Relaxed structures: Sc3Se

One point defect at a time was put into Sc3Se: Se vacancy; Sc interstitial. The perfect cell has 32 atoms. Its lattice was held, and the atoms relaxed.

Sc3Se (Pnma), relaxed in r2SCAN:
{"group": "Pnma", "cell": {"a": 6.588, "b": 8.769, "c": 6.036}, "sites": [["Sc", "4c", 0.0248, 0.25, 0.8321], ["Sc", "8d", 0.1939, 0.0464, 0.3704], ["Se", "4c", 0.1316, 0.75, 0.584]]}

Sc3Se (Pnma), relaxed in PBEsol:
{"group": "Pnma", "cell": {"a": 6.585, "b": 8.614, "c": 5.868}, "sites": [["Sc", "4c", 0.0227, 0.25, 0.8455], ["Sc", "8d", 0.1934, 0.0444, 0.3697], ["Se", "4c", 0.1245, 0.75, 0.586]]}

Sc3Se (Pnma), relaxed in r2SCAN+D3(BJ):
{"group": "Pnma", "cell": {"a": 6.565, "b": 8.7, "c": 5.956}, "sites": [["Sc", "4c", 0.0239, 0.25, 0.8372], ["Sc", "8d", 0.1937, 0.0452, 0.3705], ["Se", "4c", 0.1293, 0.75, 0.5858]]}

A neutral Se vacancy in Sc3Se (Pnma), 32-atom cell, relaxed in r2SCAN:
31
Lattice="-6.5883 0 -6.0357 6.5883 0 -6.0357 0 -8.7689 6.0357" pbc="T T T"
Sc -1.283 -0.388 -9.84
Se 0.866 -2.123 -9.514
Sc -0.176 -2.204 -7.038
Se -2.427 -2.172 -5.516
Se 4.161 -2.213 -5.516
Sc 0.062 -6.577 -5.162
Sc 2.043 -4.021 -5.23
Sc 1.981 -0.52 -5.216
Sc -4.545 -0.364 -5.23
Sc -3.193 -6.577 -4.179
Sc 3.513 -6.577 -4.028
Sc -1.283 -3.997 -3.804
Sc 5.347 -3.971 -3.804
Sc -1.241 -0.413 -3.804
Se 0.866 -2.261 -3.478
Se -0.936 -6.577 -2.642
Sc -5.288 -4.791 -2.227
Sc 1.297 -8.248 -2.137
Sc 1.297 -4.905 -2.137
Sc -3.456 -2.176 -1.994
Sc 3.132 -2.208 -1.994
Sc -0.176 -2.18 -1.002
Sc -1.964 -8.331 -0.78
Sc 4.427 -8.31 -0.832
Sc -1.964 -4.822 -0.78
Sc 4.427 -4.843 -0.832
Se -4.142 -6.577 -0.491
Sc 1.981 -3.864 0.82
Sc 0.3 -6.577 1.012
Se -0.814 -6.577 3.549
Sc 1.301 -8.362 3.809

A neutral Se vacancy in Sc3Se (Pnma), 32-atom cell, relaxed in PBEsol:
31
Lattice="-6.5849 0 -5.8679 6.5849 0 -5.8679 0 -8.6139 5.8679" pbc="T T T"
Sc -1.291 -0.368 -9.578
Se 0.816 -2.071 -9.253
Sc -0.16 -2.175 -6.765
Se 4.117 -2.192 -5.354
Se -2.468 -2.114 -5.354
Sc 0.046 -6.46 -5.112
Sc 2.043 -3.972 -5.074
Sc 1.984 -0.512 -5.068
Sc -4.542 -0.335 -5.074
Sc -3.202 -6.46 -4.015
Sc 3.517 -6.46 -3.864
Sc -1.291 -3.939 -3.71
Sc 5.359 -3.917 -3.694
Sc -1.226 -0.39 -3.694
Se 0.816 -2.235 -3.385
Se -0.892 -6.46 -2.574
Sc -5.275 -4.687 -2.166
Sc 1.3 -8.108 -2.08
Sc 1.3 -4.812 -2.08
Sc 3.139 -2.179 -2.01
Sc -3.446 -2.128 -2.01
Sc -0.16 -2.132 -0.898
Sc -1.962 -8.199 -0.759
Sc 4.403 -8.179 -0.807
Sc -1.962 -4.722 -0.759
Sc 4.403 -4.742 -0.807
Se -4.093 -6.46 -0.493
Sc 1.984 -3.795 0.8
Sc 0.313 -6.46 0.938
Se -0.769 -6.46 3.483
Sc 1.31 -8.234 3.702

A neutral Se vacancy in Sc3Se (Pnma), 32-atom cell, relaxed in r2SCAN+D3(BJ):
31
Lattice="-6.5651 0 -5.9561 6.5651 0 -5.9561 0 -8.7004 5.9561" pbc="T T T"
Sc -1.28 -0.376 -9.711
Se 0.846 -2.101 -9.396
Sc -0.169 -2.188 -6.915
Se -2.434 -2.154 -5.433
Se 4.131 -2.197 -5.433
Sc 2.039 -4.004 -5.16
Sc -4.526 -0.346 -5.16
Sc 0.051 -6.525 -5.135
Sc 1.97 -0.512 -5.147
Sc -3.19 -6.525 -4.094
Sc 3.509 -6.525 -3.961
Sc -1.28 -3.974 -3.755
Sc 5.332 -3.949 -3.753
Sc -1.233 -0.401 -3.753
Se 0.846 -2.249 -3.44
Se -0.915 -6.525 -2.604
Sc -5.269 -4.74 -2.197
Sc 1.299 -8.182 -2.112
Sc 1.299 -4.869 -2.112
Sc -3.439 -2.154 -1.996
Sc 3.126 -2.196 -1.996
Sc -0.169 -2.162 -0.959
Sc -1.951 -8.275 -0.767
Sc 4.392 -8.249 -0.82
Sc -1.951 -4.776 -0.767
Sc 4.392 -4.801 -0.82
Se -4.109 -6.525 -0.503
Sc 1.97 -3.839 0.809
Sc 0.313 -6.525 0.979
Se -0.795 -6.525 3.524
Sc 1.296 -8.31 3.759

A neutral Sc interstitial in Sc3Se (Pnma), 32-atom cell, relaxed in r2SCAN:
33
Lattice="-6.5883 0 -6.0357 6.5883 0 -6.0357 0 -8.7689 6.0357" pbc="T T T"
Sc -1.435 -0.557 -9.782
Se 0.874 -2.172 -9.597
Sc -0.38 -2.227 -7.221
Sc -1.957 -4.862 -6.877
Sc 1.652 -3.947 -5.586
Se 4.167 -2.271 -5.65
Se -2.403 -2.122 -5.344
Sc 2.044 -0.526 -5.23
Sc -4.593 -0.348 -5.186
Sc 0.112 -6.644 -5.007
Sc -3.103 -6.625 -4.126
Sc 3.439 -6.525 -3.931
Sc -1.284 -4.007 -3.81
Sc -1.178 -0.399 -3.737
Se 0.893 -2.208 -3.457
Sc 3.287 -3.414 -3.392
Se -0.944 -6.64 -2.535
Sc -5.178 -4.898 -2.338
Sc 1.178 -8.446 -2.205
Sc 1.114 -4.931 -2.133
Sc -3.419 -2.232 -2.119
Sc 2.97 -1.842 -1.575
Sc -0.13 -2.222 -0.976
Sc 4.606 -8.414 -0.774
Sc -2.076 -4.811 -0.774
Sc -1.992 -8.26 -0.663
Se 2.468 -6.693 -0.581
Se -4.195 -6.551 -0.404
Sc 2.106 -3.955 0.74
Sc 0.284 -6.679 1.026
Sc -0.889 -4.161 2.041
Se -0.804 -6.663 3.519
Sc 1.343 -8.319 3.836

A neutral Sc interstitial in Sc3Se (Pnma), 32-atom cell, relaxed in PBEsol:
33
Lattice="-6.5849 0 -5.8679 6.5849 0 -5.8679 0 -8.6139 5.8679" pbc="T T T"
Sc -1.446 -0.551 -9.514
Se 0.832 -2.14 -9.349
Sc -0.387 -2.178 -6.962
Sc -1.976 -4.741 -6.691
Se 4.13 -2.244 -5.522
Sc 1.669 -3.886 -5.423
Se -2.452 -2.07 -5.138
Sc 2.054 -0.526 -5.076
Sc 0.077 -6.526 -4.974
Sc -4.582 -0.313 -5.022
Sc -3.131 -6.516 -3.947
Sc 3.427 -6.429 -3.739
Sc -1.271 -3.966 -3.716
Sc -1.135 -0.377 -3.635
Sc 3.279 -3.368 -3.285
Se 0.875 -2.198 -3.35
Se -0.907 -6.543 -2.489
Sc -5.185 -4.778 -2.274
Sc -3.379 -2.177 -2.166
Sc 1.16 -8.316 -2.133
Sc 1.102 -4.829 -2.085
Sc 2.969 -1.774 -1.549
Sc -0.113 -2.167 -0.873
Sc 4.595 -8.283 -0.765
Sc -2.069 -4.733 -0.772
Sc -1.993 -8.116 -0.631
Se 2.509 -6.57 -0.597
Se -4.151 -6.431 -0.393
Sc 2.108 -3.9 0.709
Sc 0.297 -6.564 0.953
Sc -0.906 -4.105 1.972
Se -0.764 -6.527 3.454
Sc 1.338 -8.175 3.741

A neutral Sc interstitial in Sc3Se (Pnma), 32-atom cell, relaxed in r2SCAN+D3(BJ):
33
Lattice="-6.5651 0 -5.9561 6.5651 0 -5.9561 0 -8.7004 5.9561" pbc="T T T"
Sc -1.433 -0.551 -9.655
Se 0.853 -2.165 -9.487
Sc -0.38 -2.207 -7.103
Sc -1.953 -4.807 -6.784
Se 4.14 -2.26 -5.582
Sc 1.654 -3.913 -5.517
Se -2.411 -2.1 -5.25
Sc 2.042 -0.516 -5.159
Sc -4.576 -0.333 -5.112
Sc 0.102 -6.594 -4.98
Sc -3.102 -6.575 -4.046
Sc 3.418 -6.484 -3.844
Sc -1.27 -3.989 -3.765
Sc -1.163 -0.384 -3.686
Se 0.882 -2.193 -3.414
Sc 3.27 -3.39 -3.33
Se -0.927 -6.596 -2.505
Sc -5.163 -4.846 -2.311
Sc 1.167 -8.394 -2.171
Sc 1.108 -4.888 -2.114
Sc -3.395 -2.214 -2.131
Sc 2.965 -1.815 -1.568
Sc -0.12 -2.201 -0.934
Sc 4.587 -8.359 -0.766
Sc -2.064 -4.772 -0.77
Sc -1.986 -8.199 -0.647
Se 2.473 -6.638 -0.589
Se -4.165 -6.498 -0.404
Sc 2.102 -3.932 0.72
Sc 0.283 -6.625 0.992
Sc -0.902 -4.141 2.016
Se -0.786 -6.605 3.493
Sc 1.339 -8.262 3.791
